Relaxed structures: LiBeAs

Films of LiBeAs with (100) faces were cut to different thicknesses. Each has the bulk's composition, and bare surfaces. The in-plane lattice was held at the bulk's, and all atoms relaxed.

The (100) surface of LiBeAs (P4/nmm), 3.7 Å film, relaxed in PBEsol (GPAW):
6
Lattice="3.7284 0 0 0 6.1792 0 0 0 14.8641" pbc="T T F"
As 1.864 4.792 6.496
Li 1.864 2.272 6.611
Be 0 5.925 6.846
Be 1.864 0.255 8.018
Li 0 3.907 8.253
As 0 1.387 8.369

The (100) surface of LiBeAs (P4/nmm), 7.5 Å film, relaxed in PBEsol (GPAW):
12
Lattice="3.7284 0 0 0 6.1792 0 0 0 18.5924" pbc="T T F"
As 1.864 4.813 6.441
Li 1.864 2.181 6.629
Be 0 5.893 6.778
As 0 1.382 8.31
Be 1.864 6.135 8.338
Li 0 3.988 8.415
Li 1.864 2.192 10.177
Be 0 0.045 10.254
As 1.864 4.798 10.282
Be 1.864 0.287 11.815
Li 0 3.998 11.964
As 0 1.366 12.151

The (100) surface of LiBeAs (P4/nmm), 11.2 Å film, relaxed in PBEsol (GPAW):
18
Lattice="3.7284 0 0 0 6.1792 0 0 0 22.3206" pbc="T T F"
As 1.864 4.819 6.441
Li 1.864 2.171 6.623
Be 0 5.896 6.789
As 0 1.38 8.321
Li 0 3.97 8.396
Be 1.864 6.114 8.356
Li 1.864 2.125 10.186
Be 0 6.156 10.222
As 1.864 4.788 10.266
Be 1.864 0.024 12.098
As 0 1.391 12.055
Li 0 4.054 12.134
Li 1.864 2.209 13.925
Be 0 0.066 13.964
As 1.864 4.799 13.999
Be 1.864 0.283 15.532
Li 0 4.009 15.698
As 0 1.361 15.88

The (100) surface of LiBeAs (P4/nmm), 14.9 Å film, relaxed in PBEsol (GPAW):
24
Lattice="3.7284 0 0 0 6.1792 0 0 0 26.0489" pbc="T T F"
As 1.864 4.824 6.437
Li 1.864 2.17 6.623
Be 0 5.9 6.79
As 0 1.377 8.329
Li 0 3.97 8.391
Be 1.864 6.11 8.356
Li 1.864 2.12 10.186
Be 0 6.152 10.238
As 1.864 4.784 10.261
Be 1.864 0.002 12.114
As 0 1.387 12.067
Li 0 4.033 12.109
Li 1.864 2.146 13.94
Be 0 6.177 13.935
As 1.864 4.792 13.982
Be 1.864 0.027 15.811
As 0 1.395 15.788
Li 0 4.059 15.862
Be 0 0.069 17.693
Li 1.864 2.21 17.658
As 1.864 4.802 17.72
Be 1.864 0.28 19.259
Li 0 4.009 19.426
As 0 1.355 19.612
